Orthorhombic MgGePb2N4 from first principles

MgGePb2N4 was derived from MgGeSn2N4 (I-4; itself made from MgSiN2 by substitution) by replacing Sn by Pb, then rearranging the Mg and Pb atoms into a pattern of space group Aem2.

Structure relaxed by PBEsol in the program Quantum ESPRESSO. Relaxed separately: the machine-learned potential PET-OMat-S.

Computing times, on virtual CPUs of a shared server
Method | k-points | One run
PBEsol (Quantum ESPRESSO) | 5×5×4 | 3 min on 8 CPUs
r2SCAN (VASP) | 5×5×4 | not given
PET-OMat-S | n/a | under 1 s on 1 CPU
One run is the wall time to compute the 16-atom cell from scratch, at fixed geometry with those k-points, plus any analysis of its bands, orbitals and charges, which differs between methods.

The density of states is a broadened average over interpolated bands, and can be 20% or more from the value at the Fermi level itself.

data_MgGePb2N4
_symmetry_space_group_name_H-M 'Aem2'
_symmetry_Int_Tables_number 39
_cell_length_a 7.08
_cell_length_b 7.411
_cell_length_c 9.297
_cell_angle_alpha 90
_cell_angle_beta 90
_cell_angle_gamma 90
loop_
_atom_site_label
_atom_site_fract_x
_atom_site_fract_y
_atom_site_fract_z
N1 0.2362 0.0488 0.8715
N2 0.5321 0.25 0.1333
N3 0.0458 0.25 0.6158
Mg1 0 0 0.0058
Pb1 0.5 0 0.4954
Ge1 0.2411 0.25 0.7487
Pb2 0.2269 0.25 0.2579

At 0 K, PET-OMat-S finds no imaginary vibration in a supercell of 64 atoms. In PBEsol another ordering, of space group C2, lies 12 meV/atom lower.

Formation energy (eV/atom): PBEsol gives 0.129, PET-OMat-S gives 0.173
Volume per atom (Å³): PBEsol gives 15.25, PET-OMat-S gives 15.72
Bulk modulus (GPa): PET-OMat-S gives 92
Density of states within 0.4 eV of E_F (states/eV per atom): PBEsol gives 0.27

It has no band gap in PBEsol, and the states at the Fermi level are mainly N p and Pb s.